Relaxed structures: Al3Ag

The outermost plane of Ag on both faces of a (111) film of Al3Ag was replaced by Ga, In or Sn. The film has 16 atoms in its cell. They relaxed, at the in-plane lattice that an earlier step gave it.

A (111) film of Al3Ag, about 9 Å thick, relaxed in PBEsol (GPAW):
16
Lattice="5.7049 0 0 -2.8525 4.9406 0 0 0 19.9871" pbc="T T F"
Ag 2.852 1.647 6.42
Al 0 1.663 6.495
Al -1.412 4.109 6.495
Al 1.412 4.109 6.495
Al 1.424 0.822 8.815
Al 4.281 0.822 8.815
Al 2.852 3.297 8.815
Ag 0 3.294 8.883
Ag 0 0 11.104
Al -1.424 2.472 11.172
Al 1.424 2.472 11.172
Al 0 4.938 11.172
Al 0 1.631 13.492
Al -1.44 4.125 13.492
Al 1.44 4.125 13.492
Ag 2.852 1.647 13.567

A (111) film of Al3Ag, about 9 Å thick, with Ga for the outermost Ag, relaxed in PBEsol (GPAW):
16
Lattice="5.7049 0 0 -2.8525 4.9406 0 0 0 20.1285" pbc="T T F"
Ga 2.852 1.647 6.581
Al 0 1.653 6.611
Al -1.421 4.114 6.611
Al 1.421 4.114 6.611
Al 1.437 0.83 8.915
Al 4.268 0.83 8.915
Al 2.852 3.281 8.915
Ag 0 3.294 8.969
Ag 0 0 11.159
Al 2.852 0.013 11.214
Al 1.437 2.464 11.214
Al 4.268 2.464 11.214
Al 0 1.641 13.517
Ga 2.852 1.647 13.548
Al -1.432 4.12 13.517
Al 1.432 4.12 13.517

A (111) film of Al3Ag, about 9 Å thick, with In for the outermost Ag, relaxed in PBEsol (GPAW):
16
Lattice="5.7049 0 0 -2.8525 4.9406 0 0 0 20.1285" pbc="T T F"
In 2.852 1.647 5.518
Al 0 1.646 6.582
Al -1.427 4.117 6.582
Al 1.427 4.117 6.582
Al 1.457 0.841 8.844
Al 4.248 0.841 8.844
Al 2.852 3.258 8.844
Ag 0 3.294 9.001
Ag 0 0 11.127
Al 2.852 0.035 11.285
Al 1.457 2.453 11.285
Al 4.248 2.453 11.285
Al 0 1.647 13.547
Al -1.426 4.117 13.547
Al 1.426 4.117 13.547
In 2.852 1.647 14.61

A (111) film of Al3Ag, about 9 Å thick, with Sn for the outermost Ag, relaxed in PBEsol (GPAW):
16
Lattice="5.7049 0 0 -2.8525 4.9406 0 0 0 20.1285" pbc="T T F"
Sn 2.852 1.647 5.682
Al 0 1.634 6.55
Al -1.437 4.124 6.55
Al 1.437 4.124 6.55
Al 1.457 0.841 8.847
Al 4.248 0.841 8.847
Al 2.852 3.259 8.847
Ag 0 3.294 8.951
Ag 0 0 11.177
Al 2.852 0.035 11.282
Al 1.457 2.453 11.282
Al 4.248 2.453 11.282
Al 0 1.66 13.579
Al -1.415 4.111 13.579
Al 1.415 4.111 13.579
Sn 2.852 1.647 14.447
